Trigonal HgMg7S6Te2 from first principles

This crystal was built from HgZn7S6Te2 (P3m1; itself made from ZnS by substitution) by replacing Zn by Mg.

How was it computed?
PBEsol: plane-wave DFT (VASP), gave the structure
SevenNet-0: machine-learned potential, relaxed for itself

Computing times, on virtual CPUs of a shared server
Method | k-points | One run
PBEsol (VASP) | 10×10×1 | 2.6 min on 2 CPUs
SevenNet-0 | n/a | under 1 s on 1 CPU
One run is the wall time to compute the 16-atom cell from scratch, at fixed geometry with those k-points, plus any analysis of its bands, orbitals and charges, which differs between methods.

Spin-orbit coupling is left out of the properties listed below, though the crystal holds Hg and Te. The formation energy's elemental references include the S8 molecule.

Where are the atoms?
The crystal is trigonal (P3m1). Its primitive cell in POSCAR format:
HgMg7S6Te2
1.0
4.1499 0 0
-2.0749 3.5939 0
0 0 27.1402
S Mg Te Hg
6 7 2 1
Direct
0 0 0.3462
0 0 0.0839
0.6667 0.3333 0.9577
0.3333 0.6667 0.7257
0 0 0.8412
0 0 0.6099
0.6667 0.3333 0.3721
0.3333 0.6667 0.1082
0 0 0.256
0.6667 0.3333 0.8673
0.3333 0.6667 0.6359
0 0 0.7509
0 0 0.5197
0.6667 0.3333 0.4746
0.3333 0.6667 0.2108
0 0 0.9898

Hg has 4 S at 2.55 Å.

What is known of its stability?
At 0 K, SevenNet-0 finds no imaginary vibration in a supercell of 64 atoms.

What does the calculation predict?
Property | PBEsol | SevenNet-0
Band gap (eV) | 0.40 | n/a
Formation energy (eV/atom) | −1.069 | −1.085
Volume per atom (Å³) | 25.30 | 26.17
Bulk modulus (GPa) | n/a | 45
Harmonic-mean electron mass (m_e) | 0.213 | n/a
Harmonic-mean hole mass (m_e) | 0.44 | n/a

In PBEsol the gap is direct; the valence edge is mainly Te p; the conduction edge is mainly Hg s, S s and S p.